Relaxed structures: Sc3TiN4

Biaxial strain was applied to Sc3TiN4 in the (110) plane. Positive strain is tensile. The atoms and the rest of the lattice relaxed, so that the only stress is the imposed one.

Sc3TiN4 (Pm-3m), -1.5% biaxial strain in the (110) plane, relaxed in PBE (VASP):
{"group": "Cmmm", "cell": {"a": 6.189, "b": 6.331, "c": 4.376}, "sites": [["N", "2c", 0, 0.5, 0.5], ["N", "2d", 0, 0, 0.5], ["N", "4e", 0.25, 0.25, 0], ["Sc", "2b", 0, 0.5, 0], ["Sc", "4f", 0.25, 0.25, 0.5], ["Ti", "2a", 0, 0, 0]]}

Sc3TiN4 (Pm-3m), -0.75% biaxial strain in the (110) plane, relaxed in PBE (VASP):
{"group": "Cmmm", "cell": {"a": 6.236, "b": 6.306, "c": 4.41}, "sites": [["N", "2c", 0, 0.5, 0.5], ["N", "2d", 0, 0, 0.5], ["N", "4e", 0.25, 0.25, 0], ["Sc", "2b", 0, 0.5, 0], ["Sc", "4f", 0.25, 0.25, 0.5], ["Ti", "2a", 0, 0, 0]]}

Sc3TiN4 (Pm-3m), +0.75% biaxial strain in the (110) plane, relaxed in PBE (VASP):
{"group": "Cmmm", "cell": {"a": 6.262, "b": 6.33, "c": 4.476}, "sites": [["N", "2c", 0, 0.5, 0.5], ["N", "2d", 0, 0, 0.5], ["N", "4e", 0.25, 0.25, 0], ["Sc", "2b", 0, 0.5, 0], ["Sc", "4f", 0.25, 0.25, 0.5], ["Ti", "2a", 0, 0, 0]]}

Sc3TiN4 (Pm-3m), +1.5% biaxial strain in the (110) plane, relaxed in PBE (VASP):
{"group": "Cmmm", "cell": {"a": 6.241, "b": 6.378, "c": 4.51}, "sites": [["N", "2c", 0, 0.5, 0.5], ["N", "2d", 0, 0, 0.5], ["N", "4e", 0.25, 0.25, 0], ["Sc", "2b", 0, 0.5, 0], ["Sc", "4f", 0.25, 0.25, 0.5], ["Ti", "2a", 0, 0, 0]]}

Sc3TiN4 (Pm-3m), +1.5% biaxial strain in the (110) plane, other dimensions held, relaxed in PBE (VASP):
{"group": "Cmmm", "cell": {"a": 6.283, "b": 6.378, "c": 4.51}, "sites": [["N", "2c", 0, 0.5, 0.5], ["N", "2d", 0, 0, 0.5], ["N", "4e", 0.25, 0.25, 0], ["Sc", "2b", 0, 0.5, 0], ["Sc", "4f", 0.25, 0.25, 0.5], ["Ti", "2a", 0, 0, 0]]}
